Relaxed structures: Rb2Pt3S4

In Rb2Pt3S4, every Pt atom was replaced by Ni or Pd. Each began in the structure of Rb2Pt3S4, and the atoms and the lattice relaxed within its symmetry.

Rb2Pd3S4 (Fmmm), relaxed in PBEsol (GPAW):
{"group": "Fmmm", "cell": {"a": 6.232, "b": 10.542, "c": 13.279}, "sites": [["Pd", "4a", 0, 0, 0], ["Pd", "8e", 0.25, 0.25, 0], ["Rb", "8i", 0, 0, 0.3429], ["S", "16m", 0, 0.1682, 0.1148]]}

Rb2Pd3S4 (Fmmm), held on the lattice of Rb2Pt3S4, relaxed in PBEsol (GPAW):
{"group": "Fmmm", "cell": {"a": 6.378, "b": 10.842, "c": 12.85}, "sites": [["Pd", "4a", 0, 0, 0], ["Pd", "8e", 0.25, 0.25, 0], ["Rb", "8i", 0, 0, 0.3424], ["S", "16m", 0, 0.1679, 0.1155]]}
